Crystal record: Ti3Ta5C4 (P3m1)

The starting structure is that of Ti3C2Si (P6_3/mmc), with Si replaced by Ta and half of the Ti replaced by Ta in one ordered arrangement.

GPAW relaxed the cell in PBEsol, with GPAW's PBE PAW data sets, plane waves to 550 eV, Gaussian smearing of 0.1 eV. A copy was also relaxed with the machine-learned potential PET-MAD-S 1.6 and r2SCAN (VASP).

Computing times, on virtual CPUs of a shared server
Method | k-points | One run
PBEsol (GPAW) | 12×12×2 | 1.7 min on 8 CPUs
r2SCAN (VASP) | 12×12×2 | not given
PET-MAD-S 1.6 | n/a | under 1 s on 1 CPU
One run is the wall time to compute the 12-atom cell from scratch, at fixed geometry with those k-points, plus any analysis of its bands, orbitals and charges, which differs between methods.

The density of states is a broadened average over interpolated bands, and can be 20% or more from the value at the Fermi level itself. The formation energy's elemental references include diamond-cubic C. The k-mesh alone can make changes of about 3% in the density of states, so its trend here is hardly resolved. A review of the runs doubts the density of states, as the average over energy may be far from the value at the Fermi level itself, and can even change the other way.

data_Ti3Ta5C4
_symmetry_space_group_name_H-M 'P3m1'
_symmetry_Int_Tables_number 156
_cell_length_a 3.044
_cell_length_b 3.044
_cell_length_c 19.6
_cell_angle_alpha 90
_cell_angle_beta 90
_cell_angle_gamma 120
loop_
_atom_site_label
_atom_site_fract_x
_atom_site_fract_y
_atom_site_fract_z
C1 0.6667 0.3333 0.433
C2 0 0 0.9358
C3 0.6667 0.3333 0.0657
C4 0 0 0.563
Ti1 0 0 0.3755
Ti2 0.3333 0.6667 0.4982
Ti3 0.3333 0.6667 0.0008
Ta1 0.3333 0.6667 0.7495
Ta2 0.3333 0.6667 0.2517
Ta3 0.6667 0.3333 0.8734
Ta4 0.6667 0.3333 0.6255
Ta5 0 0 0.1278

Property | Method and value
Formation energy (eV/atom) | PBEsol gives −0.570, PET-MAD-S 1.6 gives −0.681, r2SCAN gives −0.650
Volume per atom (Å³) | PBEsol gives 13.11, PET-MAD-S 1.6 gives 13.39, r2SCAN gives 13.39
Density of states within 0.4 eV of E_F (states/eV per atom) | PBEsol gives 0.62, r2SCAN gives 0.59

It has no band gap in PBEsol, and the states at the Fermi level are mainly Ta d and Ti d.

At 0 K, PET-MAD-S 1.6 finds a vibration that is very soft or unstable.